Relaxed structures: LuNiSb

In LuNiSb, every Ni atom was replaced by Pd or Pt. Each began in the structure of LuNiSb, and the atoms and the lattice relaxed within its symmetry.

LuNiSb (F-43m), relaxed in PBEsol (VASP):
{"group": "F-43m", "cell": {"a": 6.184}, "sites": [["Lu", "4b", 0, 0, 0.5], ["Ni", "4c", 0.25, 0.25, 0.25], ["Sb", "4a", 0, 0, 0]]}

LuNiSb (F-43m), relaxed in LAK (VASP):
{"group": "F-43m", "cell": {"a": 6.316}, "sites": [["Lu", "4b", 0, 0, 0.5], ["Ni", "4c", 0.25, 0.25, 0.25], ["Sb", "4a", 0, 0, 0]]}

LuPdSb (F-43m), relaxed in LDA (GPAW):
{"group": "F-43m", "cell": {"a": 6.367}, "sites": [["Lu", "4b", 0, 0, 0.5], ["Pd", "4c", 0.25, 0.25, 0.25], ["Sb", "4a", 0, 0, 0]]}

LuPdSb (F-43m), relaxed in LAK (VASP):
{"group": "F-43m", "cell": {"a": 6.586}, "sites": [["Lu", "4b", 0, 0, 0.5], ["Pd", "4c", 0.25, 0.25, 0.25], ["Sb", "4a", 0, 0, 0]]}

LuPtSb (F-43m), relaxed in PBEsol (VASP):
{"group": "F-43m", "cell": {"a": 6.454}, "sites": [["Lu", "4b", 0, 0, 0.5], ["Pt", "4c", 0.25, 0.25, 0.25], ["Sb", "4a", 0, 0, 0]]}

LuPtSb (F-43m), relaxed in LDA (GPAW):
{"group": "F-43m", "cell": {"a": 6.39}, "sites": [["Lu", "4b", 0, 0, 0.5], ["Pt", "4c", 0.25, 0.25, 0.25], ["Sb", "4a", 0, 0, 0]]}

LuPtSb (F-43m), relaxed in LAK (VASP):
{"group": "F-43m", "cell": {"a": 6.57}, "sites": [["Lu", "4b", 0, 0, 0.5], ["Pt", "4c", 0.25, 0.25, 0.25], ["Sb", "4a", 0, 0, 0]]}

LuPdSb (F-43m), held on the lattice of LuNiSb, relaxed in PBEsol (VASP):
{"group": "F-43m", "cell": {"a": 6.184}, "sites": [["Lu", "4b", 0, 0, 0.5], ["Pd", "4c", 0.25, 0.25, 0.25], ["Sb", "4a", 0, 0, 0]]}

LuPdSb (F-43m), held on the lattice of LuNiSb, relaxed in LDA (GPAW):
{"group": "F-43m", "cell": {"a": 6.106}, "sites": [["Lu", "4b", 0, 0, 0.5], ["Pd", "4c", 0.25, 0.25, 0.25], ["Sb", "4a", 0, 0, 0]]}

LuPdSb (F-43m), held on the lattice of LuNiSb, relaxed in LAK (VASP):
{"group": "F-43m", "cell": {"a": 6.316}, "sites": [["Lu", "4b", 0, 0, 0.5], ["Pd", "4c", 0.25, 0.25, 0.25], ["Sb", "4a", 0, 0, 0]]}
